Relaxed structures: IrGa

In IrGa, one Ga atom in 16 was replaced by Al or Si. All runs used one cell of 32 atoms, in which the atoms and the lattice relaxed.

Al substituting for Ga in IrGa (Pm-3m), 1 in 16, relaxed in PBEsol (VASP):
{"group": "Fm-3m", "cell": {"a": 12.079}, "sites": [["Al", "4a", 0, 0, 0], ["Ga", "4b", 0, 0, 0.5], ["Ga", "8c", 0.25, 0.25, 0.25], ["Ga", "24d", 0, 0.25, 0.25], ["Ga", "24e", 0, 0, 0.2495], ["Ir", "32f", 0.1245, 0.1245, 0.1245], ["Ir", "32f", 0.1251, 0.1251, 0.3749]]}

Si substituting for Ga in IrGa (Pm-3m), 1 in 16, relaxed in PBEsol (VASP):
{"group": "Fm-3m", "cell": {"a": 12.075}, "sites": [["Ga", "4b", 0, 0, 0.5], ["Ga", "8c", 0.25, 0.25, 0.25], ["Ga", "24d", 0, 0.25, 0.25], ["Ga", "24e", 0, 0, 0.2523], ["Ir", "32f", 0.1223, 0.1223, 0.1223], ["Ir", "32f", 0.1259, 0.1259, 0.3741], ["Si", "4a", 0, 0, 0]]}
